Relaxed structures: CuMnSb

In CuMnSb, one Sb atom in 8 was replaced by Sn or Bi. All runs used one cell of 24 atoms, in which the atoms and the lattice relaxed.

Sn substituting for Sb in CuMnSb (I-4m2), 1 in 8, spin-polarized, relaxed in PBEsol (VASP):
{"group": "I-4m2", "cell": {"a": 8.5, "c": 11.795}, "sites": [["Cu", "8i", 0, 0.2497, 0.6248], ["Cu", "8i", 0, 0.2504, 0.1254], ["Mn", "2c", 0, 0.5, 0.25], ["Mn", "2d", 0, 0.5, 0.75], ["Mn", "4e", 0, 0, 0.2472], ["Mn", "8g", 0.2473, 0.2473, 0], ["Sb", "2b", 0, 0, 0.5], ["Sb", "4f", 0, 0.5, 0.0004], ["Sb", "8h", 0.2498, 0.2502, 0.25], ["Sn", "2a", 0, 0, 0]]}

Bi substituting for Sb in CuMnSb (I-4m2), 1 in 8, spin-polarized, relaxed in PBEsol (VASP):
{"group": "I-4m2", "cell": {"a": 8.509, "c": 11.947}, "sites": [["Bi", "2a", 0, 0, 0], ["Cu", "8i", 0, 0.2508, 0.6249], ["Cu", "8i", 0, 0.2542, 0.1278], ["Mn", "2c", 0, 0.5, 0.25], ["Mn", "2d", 0, 0.5, 0.75], ["Mn", "4e", 0, 0, 0.2529], ["Mn", "8g", 0.2483, 0.2483, 0.5], ["Sb", "2b", 0, 0, 0.5], ["Sb", "4f", 0, 0.5, 0.0002], ["Sb", "8h", 0.2494, 0.2506, 0.75]]}
